Crystal record: Pt8NiAg (P2/m)

This crystal was modelled from Pt4Cu (R-3m) by replacing Cu by Ni, then replacing 50% of the Ni by Ag in an ordered pattern.

PBEsol: plane-wave DFT, gave the structure
HSE06: hybrid DFT, relaxed for itself
PET-OMat-S: machine-learned potential, relaxed for itself
r2SCAN: meta-GGA DFT, relaxed for itself

Computing times, on virtual CPUs of a shared AMD EPYC server
Method | k-points | One run
PBEsol | 12×7×3 | 2.5 min on 1 CPU
r2SCAN | 12×7×3 | 2.1 min on 2 CPUs
HSE06 | 11×7×3 | 3.5 min on 16 CPUs
PET-OMat-S | n/a | under 1 s on 1 CPU
PBEsol+DMFT (w2dynamics) | 12×8×4 | not given
One run is the wall time to compute the 10-atom cell from scratch, at fixed geometry with those k-points, plus any analysis of its bands, orbitals and charges, which differs between methods. DMFT's k-points and times are for primitive cells, which can have fewer atoms, and one run covers its bands and all the iterations of its loop.

HSE06 tends to make a metal's bands too wide and its moments too large, so a GGA is often nearer to measurement. The density of states is a broadened average over interpolated bands, and can be 20% or more from the value at the Fermi level itself. The spins were started parallel, and another order may lie lower.

Formation energy (eV/atom): PBEsol gives 0.017, PET-OMat-S gives 0.006
Spin moment per atom (μB): PBEsol gives 0.13, HSE06 gives 0.49, r2SCAN gives 0.21
Volume per atom (Å³): PBEsol gives 14.77, PET-OMat-S gives 15.35
Bulk modulus (GPa): PBEsol gives 259, PET-OMat-S gives 215
Density of states within 0.4 eV of E_F (states/eV per atom): PBEsol gives 1.37, HSE06 gives 0.58, r2SCAN gives 1.06
Shear modulus (GPa): PBEsol gives 74, PET-OMat-S gives 52

It has no band gap in PBEsol, and the states at the Fermi level are mainly Pt d. It has none in HSE06 either. Dynamical mean-field theory (PBEsol+DMFT in w2dynamics; U = 8.5 eV and J = 0.93 eV on Ni d) describes the paramagnet at 600 K. Such results depend on U and J. The paramagnet is a Fermi liquid. It has a mass enhancement of 1.2 and no large unscreened d moment.

At 0 K, PBEsol finds no imaginary vibration at the zone centre. Its PBEsol energy of mixing from Pt4Ni and Pt4Ag in the R-3m structure is +27 meV/atom.

data_Pt8NiAg
_symmetry_space_group_name_H-M 'P2/m'
_symmetry_Int_Tables_number 10
_cell_length_a 4.754
_cell_length_b 2.739
_cell_length_c 11.438
_cell_angle_alpha 90
_cell_angle_beta 97.48
_cell_angle_gamma 90
loop_
_atom_site_label
_atom_site_fract_x
_atom_site_fract_y
_atom_site_fract_z
Ag1 0 0 0
Ni1 0.5 0.5 0
Pt1 0.2002 0 0.5999
Pt2 0.3009 0.5 0.3966
Pt3 0.1021 0.5 0.8024
Pt4 0.4049 0 0.1905